Relaxed structures: Ca3ZnO

In Ca3ZnO, one Zn atom in 7 was replaced by Al or In. All runs used one cell of 35 atoms, in which the atoms and the lattice relaxed.

Ca3ZnO (R-3m), relaxed in r2SCAN:
{"group": "R-3m", "cell": {"a": 6.792, "c": 8.32}, "sites": [["Ca", "9e", 0, 0.5, 0], ["O", "3b", 0, 0, 0.5], ["Zn", "3a", 0, 0, 0]]}

Ca3ZnO (started in R-3m), relaxed in PBEsol:
{"group": "Pm-3m", "cell": {"a": 4.765}, "sites": [["Ca", "3c", 0, 0.5, 0.5], ["O", "1b", 0.5, 0.5, 0.5], ["Zn", "1a", 0, 0, 0]]}

Ca3ZnO (R-3m), relaxed in r2SCAN+rVV10:
{"group": "R-3m", "cell": {"a": 6.767, "c": 8.289}, "sites": [["Ca", "9e", 0, 0.5, 0], ["O", "3b", 0, 0, 0.5], ["Zn", "3a", 0, 0, 0]]}

Ca3ZnO (R-3m), relaxed in HSE06:
{"group": "R-3m", "cell": {"a": 6.843, "c": 8.383}, "sites": [["Ca", "9e", 0, 0.5, 0], ["O", "3b", 0, 0, 0.5], ["Zn", "3a", 0, 0, 0]]}

Ca3ZnO (R-3m), relaxed in HISS:
{"group": "R-3m", "cell": {"a": 6.837, "c": 8.375}, "sites": [["Ca", "9e", 0, 0.5, 0], ["O", "3b", 0, 0, 0.5], ["Zn", "3a", 0, 0, 0]]}

Al substituting for Zn in Ca3ZnO (R-3m), 1 in 7, relaxed in r2SCAN:
{"group": "R-3", "cell": {"a": 17.982, "c": 8.326}, "sites": [["Al", "3a", 0, 0, 0], ["Ca", "9e", 0, 0.5, 0], ["Ca", "18f", 0.0218, 0.1182, 0.333], ["Ca", "18f", 0.0232, 0.6181, 0.3363], ["Ca", "18f", 0.0704, 0.8573, 0.0027], ["O", "3b", 0, 0, 0.5], ["O", "18f", 0.0474, 0.238, 0.166], ["Zn", "18f", 0.047, 0.2395, 0.6631]]}

Al substituting for Zn in Ca3ZnO (R-3m), 1 in 7, relaxed in PBEsol:
{"group": "R-3", "cell": {"a": 17.84, "c": 8.258}, "sites": [["Al", "3a", 0, 0, 0], ["Ca", "9e", 0, 0.5, 0], ["Ca", "18f", 0.0222, 0.1184, 0.3331], ["Ca", "18f", 0.0233, 0.6183, 0.3357], ["Ca", "18f", 0.0706, 0.8573, 0.0021], ["O", "3b", 0, 0, 0.5], ["O", "18f", 0.0475, 0.238, 0.1662], ["Zn", "18f", 0.0471, 0.2394, 0.664]]}

Al substituting for Zn in Ca3ZnO (R-3m), 1 in 7, relaxed in r2SCAN+rVV10:
{"group": "R-3", "cell": {"a": 17.916, "c": 8.295}, "sites": [["Al", "3a", 0, 0, 0], ["Ca", "9e", 0, 0.5, 0], ["Ca", "18f", 0.0218, 0.1183, 0.3331], ["Ca", "18f", 0.0232, 0.6181, 0.3362], ["Ca", "18f", 0.0704, 0.8572, 0.0027], ["O", "3b", 0, 0, 0.5], ["O", "18f", 0.0474, 0.238, 0.166], ["Zn", "18f", 0.047, 0.2395, 0.6632]]}

Al substituting for Zn in Ca3ZnO (R-3m), 1 in 7, relaxed in HSE06:
{"group": "R-3", "cell": {"a": 18.101, "c": 8.383}, "sites": [["Al", "3a", 0, 0, 0], ["Ca", "9e", 0, 0.5, 0], ["Ca", "18f", 0.021, 0.1177, 0.3324], ["Ca", "18f", 0.023, 0.6177, 0.3379], ["Ca", "18f", 0.0698, 0.8576, 0.0039], ["O", "3b", 0, 0, 0.5], ["O", "18f", 0.0472, 0.2375, 0.1652], ["Zn", "18f", 0.0465, 0.2396, 0.6611]]}

Al substituting for Zn in Ca3ZnO (R-3m), 1 in 7, relaxed in HISS:
{"group": "R-3", "cell": {"a": 18.084, "c": 8.375}, "sites": [["Al", "3a", 0, 0, 0], ["Ca", "9e", 0, 0.5, 0], ["Ca", "18f", 0.0212, 0.1177, 0.3324], ["Ca", "18f", 0.023, 0.6177, 0.3378], ["Ca", "18f", 0.0699, 0.8576, 0.0037], ["O", "3b", 0, 0, 0.5], ["O", "18f", 0.0472, 0.2375, 0.1652], ["Zn", "18f", 0.0464, 0.2397, 0.6609]]}

In substituting for Zn in Ca3ZnO (R-3m), 1 in 7, relaxed in r2SCAN:
{"group": "R-3", "cell": {"a": 18.004, "c": 8.337}, "sites": [["Ca", "9e", 0, 0.5, 0], ["Ca", "18f", 0.0222, 0.1188, 0.3339], ["Ca", "18f", 0.0234, 0.6186, 0.3352], ["Ca", "18f", 0.071, 0.8567, 0.002], ["In", "3a", 0, 0, 0], ["O", "3b", 0, 0, 0.5], ["O", "18f", 0.0474, 0.2381, 0.1662], ["Zn", "18f", 0.047, 0.2397, 0.6631]]}

In substituting for Zn in Ca3ZnO (R-3m), 1 in 7, relaxed in PBEsol:
{"group": "R-3", "cell": {"a": 17.86, "c": 8.268}, "sites": [["Ca", "9e", 0, 0.5, 0], ["Ca", "18f", 0.0228, 0.119, 0.3339], ["Ca", "18f", 0.0235, 0.6188, 0.3345], ["Ca", "18f", 0.0712, 0.8568, 0.0013], ["In", "3a", 0, 0, 0], ["O", "3b", 0, 0, 0.5], ["O", "18f", 0.0475, 0.2382, 0.1665], ["Zn", "18f", 0.0472, 0.2396, 0.6641]]}

In substituting for Zn in Ca3ZnO (R-3m), 1 in 7, relaxed in r2SCAN+rVV10:
{"group": "R-3", "cell": {"a": 17.935, "c": 8.305}, "sites": [["Ca", "9e", 0, 0.5, 0], ["Ca", "18f", 0.0222, 0.1188, 0.334], ["Ca", "18f", 0.0234, 0.6185, 0.3352], ["Ca", "18f", 0.0709, 0.8567, 0.0021], ["In", "3a", 0, 0, 0], ["O", "3b", 0, 0, 0.5], ["O", "18f", 0.0475, 0.2381, 0.1663], ["Zn", "18f", 0.047, 0.2397, 0.6632]]}

In substituting for Zn in Ca3ZnO (R-3m), 1 in 7, relaxed in HSE06:
{"group": "R-3", "cell": {"a": 18.126, "c": 8.395}, "sites": [["Ca", "9e", 0, 0.5, 0], ["Ca", "18f", 0.0214, 0.1183, 0.3334], ["Ca", "18f", 0.0232, 0.6181, 0.3368], ["Ca", "18f", 0.0704, 0.857, 0.0032], ["In", "3a", 0, 0, 0], ["O", "3b", 0, 0, 0.5], ["O", "18f", 0.0473, 0.2378, 0.1655], ["Zn", "18f", 0.0465, 0.2398, 0.6613]]}

In substituting for Zn in Ca3ZnO (R-3m), 1 in 7, relaxed in HISS:
{"group": "R-3", "cell": {"a": 18.107, "c": 8.386}, "sites": [["Ca", "9e", 0, 0.5, 0], ["Ca", "18f", 0.0215, 0.1183, 0.3333], ["Ca", "18f", 0.0232, 0.6181, 0.3368], ["Ca", "18f", 0.0704, 0.857, 0.0031], ["In", "3a", 0, 0, 0], ["O", "3b", 0, 0, 0.5], ["O", "18f", 0.0473, 0.2378, 0.1655], ["Zn", "18f", 0.0465, 0.2399, 0.661]]}
